Relaxed structures: Be12Ti

One point defect at a time was put into Be12Ti: Be vacancy (10-fold site); Be vacancy (12-fold site). The perfect cell has 26 atoms. Its lattice was held, and the atoms relaxed.

Be12Ti (C2/m), relaxed in PBE (GPAW):
{"group": "C2/m", "cell": {"a": 8.445, "b": 7.338, "c": 4.179, "beta": 119.66}, "sites": [["Be", "4e", 0.25, 0.25, 0], ["Be", "4f", 0.25, 0.25, 0.5], ["Be", "4g", 0, 0.3509, 0], ["Be", "4h", 0, 0.2172, 0.5], ["Be", "4i", 0.149, 0.5, 0.6488], ["Be", "4i", 0.2171, 0, 0.7172], ["Ti", "2a", 0, 0, 0]]}

A neutral Be vacancy (10-fold site) in Be12Ti (C2/m), 26-atom cell, relaxed in PBE (GPAW):
25
Lattice="-3.6691 3.6691 2.0897 3.6691 3.6691 2.0897 3.6691 3.6691 -6.269" pbc="T T T"
Be 2.066 3.661 -4.156
Be 3.666 5.249 -4.207
Ti 7.279 7.289 -4.192
Be 1.835 5.504 -3.134
Be 5.504 5.504 -3.134
Be 5.465 9.183 -3.126
Be 1.122 3.678 -2.066
Be 0.003 5.758 -2.062
Be 3.688 6.254 -2.052
Be 1.603 7.347 -2.113
Be 3.65 8.422 -2.127
Be 1.873 5.494 -1.053
Be -1.817 5.511 -1.009
Be -0.036 2.586 0.023
Be 2.096 3.649 -0.043
Be 0.036 4.752 -0.023
Ti 0.059 7.388 0.013
Be 3.703 5.269 0.058
Be 2.613 7.339 0.077
Be 1.817 1.827 1.009
Be 1.835 5.504 1.045
Be 1.056 3.668 2.012
Be -0.034 5.738 2.031
Be -1.122 3.661 2.066
Be 1.574 7.359 2.133

A neutral Be vacancy (12-fold site) in Be12Ti (C2/m), 26-atom cell, relaxed in PBE (GPAW):
25
Lattice="-3.6691 3.6691 2.0897 3.6691 3.6691 2.0897 3.6691 3.6691 -6.269" pbc="T T T"
Be 2.066 3.678 -4.196
Be 3.669 5.227 -4.187
Be 1.847 1.865 -3.114
Be 1.823 5.504 -3.149
Be 1.084 3.685 -2.071
Be 0 5.782 -2.083
Be 3.669 6.231 -2.127
Be 1.603 7.347 -2.106
Ti 3.669 3.669 -2.045
Be 3.669 8.387 -1.975
Be 1.846 9.173 -1.059
Be 1.823 5.534 -1.024
Be 0 4.737 -0.075
Be 0 2.57 0.033
Be 2.037 3.704 0.013
Be 3.669 5.245 0.005
Be 2.586 7.354 0.018
Be -1.797 5.524 1.055
Be 1.797 5.524 1.055
Ti 3.669 3.672 2.043
Be -1.107 3.624 2.059
Be 1.107 3.624 2.059
Be 1.632 7.373 2.102
Be -1.787 5.49 3.116
Be 1.787 5.49 3.116
